TaSbO (C2/m)

TaSbO was derived from TaNO (C2/m) by replacing N by Sb.

PBEsol: plane-wave DFT (VASP), gave the structure

Computing times, on virtual CPUs of a shared server
Method | k-points | One run
PBEsol (VASP) | 9×9×5 | 3.7 min on 12 CPUs
One run is the wall time to compute the 12-atom cell from scratch, at fixed geometry with those k-points, plus any analysis of its bands, orbitals and charges, which differs between methods.

An atom moved by 0.8 Å as the cell relaxed, so its bonds may not be those that it was built with. The cell's proportions changed by 62% as it relaxed. A machine-learned potential finds that this structure, once disturbed, distorts and gains at least 47 meV per atom. The density of states is a broadened average over interpolated bands, and can be 20% or more from the value at the Fermi level itself.

The crystal is monoclinic (C2/m). Its primitive cell in POSCAR format:
TaSbO
1.0
-1.8719 10.1974 -0.3103
1.8719 10.1974 -0.3103
0 -2.8653 -7.0382
Sb O Ta
4 4 4
Direct
0.7453 0.7453 0.1663
0.2547 0.2547 0.8337
0.4671 0.4671 0.1582
0.5329 0.5329 0.8418
0.6194 0.6194 0.4926
0.3806 0.3806 0.5074
0.8663 0.8663 0.7639
0.1337 0.1337 0.2361
0.6146 0.6146 0.2265
0.3854 0.3854 0.7735
0.3519 0.3519 0.2515
0.6481 0.6481 0.7485

Formation energy (eV/atom): PBEsol gives −0.936
Volume per atom (Å³): PBEsol gives 22.67
Density of states within 0.4 eV of E_F (states/eV per atom): PBEsol gives 0.48

It has no band gap in PBEsol. The machine-learned potential SevenNet-l3i5 has no result, as it relaxes the crystal to another structure.